IrPtCuAl3 (P4mm)

IrPtCuAl3 was modelled from IrPtNiAl3 (P4mm; itself made from NiAl by substitution) by replacing Ni by Cu.

How was it computed?
GPAW relaxed the cell in PBEsol, with GPAW's PBE PAW data sets, plane waves to 650 eV, Gaussian smearing of 0.1 eV. A copy was also relaxed with the machine-learned potential MACE-MPA-0 and PBE (VASP).

Computing times, on virtual CPUs of a shared server
Method | k-points | One run
PBEsol (GPAW) | 12×12×4 | 2.1 min on 2 CPUs
PBE (VASP) | 12×12×4 | not given
MS2 (VASP) | 12×12×4 | not given
MACE-MPA-0 | n/a | under 1 s on 1 CPU
One run is the wall time to compute the 6-atom cell from scratch, at fixed geometry with those k-points, plus any analysis of its bands, orbitals and charges, which differs between methods.

The density of states is a broadened average over interpolated bands, and can be 20% or more from the value at the Fermi level itself.

Where are the atoms?
data_IrPtCuAl3
_symmetry_space_group_name_H-M 'P4mm'
_symmetry_Int_Tables_number 99
_cell_length_a 3.022
_cell_length_b 3.022
_cell_length_c 8.929
_cell_angle_alpha 90
_cell_angle_beta 90
_cell_angle_gamma 90
loop_
_atom_site_label
_atom_site_fract_x
_atom_site_fract_y
_atom_site_fract_z
Al1 0.5 0.5 0.8403
Al2 0.5 0.5 0.4963
Al3 0.5 0.5 0.1631
Cu1 0 0 0.003
Ir1 0 0 0.3282
Pt1 0 0 0.6691

What is known of its stability?
At 0 K, MACE-MPA-0 finds no imaginary vibration in a supercell of 24 atoms.

What does the calculation predict?
Property | Method and value
Formation energy (eV/atom) | PBEsol gives −0.683, MACE-MPA-0 gives −0.702, PBE gives −0.692
Volume per atom (Å³) | PBEsol gives 13.59, MACE-MPA-0 gives 13.74, PBE gives 13.95
Bulk modulus (GPa) | MACE-MPA-0 gives 185
Density of states at E_F (states/eV per atom) | PBEsol gives 0.32, PBE gives 0.34

It has no band gap in PBEsol.